Trigonal BaCuSeO6 from first principles

This crystal was derived from BaCuTeO6 (P312) by replacing Te by Se.

We optimised the atoms and lattice with plane-wave r2SCAN in VASP, keeping the symmetry. For comparison we relaxed it with the machine-learned potential MACE-MPA-0 and GAM (VASP).

Computing times, on virtual CPUs of a shared Intel Xeon server
Method | k-points | One run
r2SCAN (VASP) | 7×7×6 | not given
r2SCAN (GPAW) | 7×7×6 | 2.1 min on 8 CPUs
GAM (VASP) | 7×7×6 | not given
revTPSS (VASP) | 7×7×6 | not given
MACE-MPA-0 | n/a | under 1 s on 1 CPU
PBEsol+DMFT (w2dynamics) | 8×8×6 | not given
One run is the wall time to compute the 9-atom cell from scratch, at fixed geometry with those k-points, plus any analysis of its bands, orbitals and charges, which differs between methods. DMFT's k-points and times are for primitive cells, which can have fewer atoms, and one run covers its bands and all the iterations of its loop.

GAM is a nonseparable gradient functional of the Minnesota family, made for molecules, including those with transition metals. The density of states is a broadened average over interpolated bands, and can be 20% or more from the value at the Fermi level itself.

Property | r2SCAN | MACE-MPA-0 | GAM
Formation energy (eV/atom) | −1.216 | −1.218 | −0.798
Volume per atom (Å³) | 13.74 | 14.37 | 14.49
Bulk modulus (GPa) | n/a | 77 | n/a
Density of states at E_F (states/eV per atom) | 0.52 | n/a | 0.67

It has no band gap in r2SCAN, and the states at the Fermi level are mainly O p and Cu d. The hybrid HSE06 in the program VASP has no result, as it failed a test of convergence. Dynamical mean-field theory (PBEsol+DMFT in w2dynamics; U = 9.4 eV and J = 0.98 eV on Cu d; a static U of 8 eV on O p and 3 eV on Se p) describes the paramagnet at 600 K. Such results depend on U and J, and some true Mott insulators stay metals. The paramagnet is a Fermi liquid. It has a mass enhancement of 1.2 and no large unscreened d moment.

At 0 K, MACE-MPA-0 finds no imaginary vibration in a supercell of 72 atoms.

The crystal is trigonal, P312 (No. 149), with a = 4.984 Å, c = 5.749 Å. Its sites are O 6l (0.6206, 0.0208, 0.317); Cu 1d (1/3, 2/3, 1/2); Se 1f (2/3, 1/3, 1/2); Ba 1a (0, 0, 0).